Crystal record: InGa2Al2N5 (Imm2)

This crystal was built from InGa2Al2P5 (Imm2; itself made from GaP by substitution) by replacing P by N.

We optimised the atoms and lattice with plane-wave r2SCAN in our DFT code, keeping the symmetry. We then ran the hybrid HSE06 (our DFT code) on the result. For comparison we relaxed it with PBEsol (our DFT code).

Computing times, on virtual CPUs of a shared AMD EPYC server
Method | k-points | One run
r2SCAN (our DFT code) | 7×7×7 | 96 s on 1 CPU
PBEsol (our DFT code) | 7×7×7 | 48 s on 1 CPU
r2SCAN+D3(BJ)-ATM (our DFT code) | 7×7×7 | 50 s on 1 CPU
MGGAC (VASP) | 7×7×7 | not given
HSE06 (our DFT code) | 4×4×4 | 77 s on 1 CPU
One run is the wall time to compute the 10-atom cell from scratch, at fixed geometry with those k-points, plus any analysis of its bands, orbitals and charges, which differs between methods.

For the thermal conductivity, force constants were fitted to randomly displaced supercells, with k-meshes of their own, for the phonons' Boltzmann equation with three-phonon, four-phonon and isotope scattering. The crystal is perfect, ordered and at its 0 K volume, and conduction and scattering by electrons are left out. With r2SCAN or PBEsol, half of about 90 measured crystals came within a fifth and nine in ten within a factor of 2, not counting the softest and most anharmonic, for which no value is given. A random alloy can conduct several times less than an ordered one, and tens of times less if its masses differ widely. A learned potential lacks long-range dipole forces, and is typically 10 to 25% from DFT.

Orthorhombic, Imm2 (No. 44), with a = 3.208 Å, b = 3.209 Å, c = 22.791 Å
Al 2a (0, 0, 0.0005), 2a (0, 0, 0.4089)
N 2b (0, 1/2, 0.3641), 2b (1/2, 0, 0.2414), 2b (0, 1/2, 0.1441), 2b (1/2, 0, 0.0457), 2b (1/2, 0, 0.4548)
Ga 2a (0, 0, 0.1930), 2a (0, 0, 0.5950)
In 2a (0, 0, 0.8025)

Band gap (eV): r2SCAN gives 1.92, HSE06 gives 2.70, PBEsol gives 1.48
Formation energy (eV/atom): r2SCAN gives −0.881, PBEsol gives −0.776
Volume per atom (Å³): r2SCAN gives 11.73, PBEsol gives 11.74
Mean lattice thermal conductivity at 300 K (W/(m K)): r2SCAN gives 79.4, PBEsol gives 73.6

In r2SCAN the gap is direct; the valence edge is mainly N p.

At 0 K, r2SCAN finds no imaginary vibration at the zone centre.